CrPtSi (Pnma)

The starting structure is that of TaNiGe (Pnma), with Ta replaced by Cr, Ge replaced by Si, and Ni replaced by Pt.

Method
VASP relaxed the atoms and the lattice in PBE, with PBE PAW potentials (Si, Cr_pv, Pt), a 520 eV cutoff, Gaussian smearing of 0.1 eV and 5×7×4 k-points along the computed cell's own vectors. The spins are collinear and spin–orbit coupling is left out, so no moment has an orbital part. An atom's moment is the part within a sphere round it, so the atoms' moments needn't add up to the cell's. In a test, such moments on V to Ni lay typically 0.2 to 0.4 μB from measured ordered moments. In a test, a search of spin orders like the one below ended with antiparallel spins for three in four known antiferromagnets, and with parallel ones for seven in eight ferromagnets.

Computing times, on virtual CPUs of a shared Intel Xeon server
Method | k-points | Work | Runs | Total CPU time
PBE (VASP) | 5×7×4 | 1 cell of 12 atoms, relaxed | 11 | 3 h
A total includes any relaxation, mostly from another method's geometry, and further runs for band edges, spin states, other properties or references, whose cells and meshes can differ.

The PBE formation energy is against the pure elements, each relaxed by the same method, and has no fitted corrections. In a test on known compounds, such values lay typically 0.05 eV per atom from measured enthalpies, and over 0.18 in one case of ten. It doesn't show whether the crystal is stable against other compounds.

Results
Net spin moment of the 12-atom cell: PBE gives 0.00 μB
Formation energy: PBE gives −0.458 eV/atom
Volume: PBE gives 14.54 Å³ per atom

In PBE the state given has antiparallel spins that cancel, and no gap or one of under 0.1 eV. Its spins started with sizes of 3 μB on Cr. The crystal was first relaxed from a start with parallel spins, and two other patterns of signs were then tried at that geometry. The lower lay 50 meV per atom of Cr below the first state, so it was relaxed in its turn and is the one given. The first had parallel spins, with a net moment of 12.26 μB for this cell. An order that wasn't tried may lie lower. The relaxation kept the symmetry of the atoms and their starting spins. Any distortions of under 0.02 Å were then averaged out.

Structure
The crystal is orthorhombic (Pnma). Its 12-atom cell in JSON:
{"lattice_angstrom": [[6.2064, 0.0, 0.0], [0.0, 3.8013, 0.0], [0.0, 0.0, 7.3968]], "species": ["Si", "Si", "Si", "Si", "Cr", "Cr", "Cr", "Cr", "Pt", "Pt", "Pt", "Pt"], "fractional": [[0.7334, 0.75, 0.1225], [0.7666, 0.25, 0.6225], [0.2666, 0.25, 0.8775], [0.2334, 0.75, 0.3775], [0.5202, 0.25, 0.3338], [0.0202, 0.25, 0.1662], [0.9798, 0.75, 0.8338], [0.4798, 0.75, 0.6662], [0.8417, 0.75, 0.427], [0.1583, 0.25, 0.573], [0.3417, 0.75, 0.073], [0.6583, 0.25, 0.927]]}

Spin moments in μB, in the same order of atoms:
PBE: 0.00 0.00 0.00 0.00 2.96 −2.96 2.96 −2.96 0.00 0.00 0.00 0.00

Experiment
The measured lattice constant b is 3.808 Å (Ackerbauer, 2009), while PBE gives 3.801 Å. The measured lattice constant a is 6.1638 Å (Ackerbauer, 2009), while PBE gives 6.206 Å. The measured lattice constant c is 7.267 Å (Ackerbauer, 2009), while PBE gives 7.397 Å.